Relaxed structures: SiGe

One point defect at a time was put into SiGe: Ge-on-Si antisite (site 2 of 6); Ge vacancy (site 6 of 6). The perfect cell has 36 atoms. Its lattice was held, and the atoms relaxed.

SiGe (P1), relaxed in PBE (GPAW):
36
Lattice="-1.8198 -3.975 7.7284 -6.8108 -1.9875 -7.7252 8.6306 -5.9626 -0.0032" pbc="T T T"
Si 1.394 -5.962 -5.771
Si -3.229 -5.963 -4.806
Si -3.229 -1.988 -4.806
Ge -1.866 -3.975 -4.502
Si 2.296 -5.963 -3.553
Si -6.335 -3.975 -3.55
Si 3.604 -7.95 -3.263
Si -5.026 -5.962 -3.26
Ge -0.83 -7.95 -2.256
Ge -0.83 -3.975 -2.256
Si 0.53 -9.938 -1.934
Si 0.53 -5.963 -1.934
Ge 4.515 -7.95 -1.008
Ge -4.116 -5.963 -1.005
Ge -2.702 -7.95 -0.651
Ge 5.928 -5.963 -0.654
Ge -2.702 -3.975 -0.651
Si 1.315 -9.938 0.323
Si 1.315 -5.963 0.323
Si 1.315 -1.988 0.323
Ge 2.673 -7.95 0.664
Ge -5.957 -5.962 0.667
Ge 2.673 -3.975 0.664
Ge -1.788 -7.95 1.64
Ge 6.843 -5.963 1.637
Ge -1.788 -3.975 1.64
Si -0.425 -5.962 1.957
Si -0.425 -1.987 1.957
Si 3.582 -7.95 2.919
Ge 4.945 -5.962 3.223
Ge -3.686 -3.975 3.226
Si 0.476 -5.963 4.175
Si 1.785 -7.95 4.465
Ge -2.65 -3.975 5.473
Si -1.289 -5.963 5.795
Ge 2.695 -7.95 6.72

A neutral Ge-on-Si antisite (site 2 of 6) in SiGe (P1), 36-atom cell, relaxed in PBE (GPAW):
36
Lattice="-1.8198 -3.975 7.7284 -6.8108 -1.9875 -7.7252 8.6306 -5.9626 -0.0032" pbc="T T T"
Si 1.4 -5.968 -5.773
Si -3.23 -5.968 -4.814
Ge -3.226 -1.988 -4.808
Ge -1.841 -4.011 -4.5
Si 2.286 -5.959 -3.547
Si -6.344 -3.979 -3.547
Si -5.025 -5.961 -3.267
Si 3.571 -7.95 -3.233
Ge -0.833 -7.948 -2.258
Ge -0.83 -3.98 -2.25
Si 0.524 -9.934 -1.931
Si 0.527 -5.963 -1.925
Ge 4.508 -7.95 -0.996
Ge -4.11 -5.963 -1.017
Ge -2.702 -7.951 -0.652
Ge 5.925 -5.964 -0.654
Ge -2.705 -3.973 -0.651
Si 1.315 -9.933 0.319
Si 1.318 -5.965 0.328
Si 1.313 -1.99 0.313
Ge -5.968 -5.962 0.624
Ge 2.673 -7.95 0.676
Ge 2.673 -3.974 0.66
Ge -1.777 -7.956 1.635
Ge 6.842 -5.963 1.636
Ge -1.778 -3.969 1.636
Si -0.424 -5.962 1.958
Si -0.419 -1.982 1.953
Si 3.583 -7.944 2.927
Ge 4.943 -5.961 3.222
Ge -3.659 -3.941 3.233
Si 0.477 -5.963 4.175
Si 1.783 -7.951 4.469
Ge -2.647 -3.973 5.482
Si -1.293 -5.966 5.789
Ge 2.694 -7.95 6.721

A neutral Ge vacancy (site 6 of 6) in SiGe (P1), 36-atom cell, relaxed in PBE (GPAW):
35
Lattice="-1.8198 -3.975 7.7284 -6.8108 -1.9875 -7.7252 8.6306 -5.9626 -0.0032" pbc="T T T"
Si -3.228 -5.961 -4.814
Ge -1.913 -3.895 -4.442
Si -6.293 -3.947 -3.56
Si 2.287 -5.968 -3.543
Si 3.649 -7.93 -3.278
Si -5.012 -5.958 -3.247
Ge -0.833 -7.958 -2.304
Ge -0.877 -3.962 -2.142
Si 0.531 -9.949 -1.996
Si 0.508 -5.96 -1.924
Ge 4.511 -7.941 -1.002
Ge -4.129 -5.958 -0.963
Ge 6.018 -5.978 -0.868
Ge -2.702 -7.951 -0.645
Ge -2.754 -3.968 -0.412
Si 1.294 -9.952 0.288
Si 1.274 -5.944 0.346
Si 1.286 -1.995 0.321
Ge 2.68 -3.979 0.646
Ge 2.662 -7.955 0.685
Ge -5.972 -5.961 0.721
Ge 6.876 -5.972 1.527
Ge -1.802 -7.945 1.687
Si -0.428 -9.936 1.95
Si -0.452 -5.944 2.012
Si -0.439 -2.009 1.98
Ge -1.945 -3.968 2.07
Si 3.645 -8.128 2.905
Si -4.982 -5.769 2.943
Ge 4.939 -6.031 3.138
Si 0.517 -5.991 4.185
Si 1.835 -7.986 4.434
Ge -2.59 -3.972 5.011
Si -1.287 -5.949 5.764
Ge 2.72 -7.971 6.694
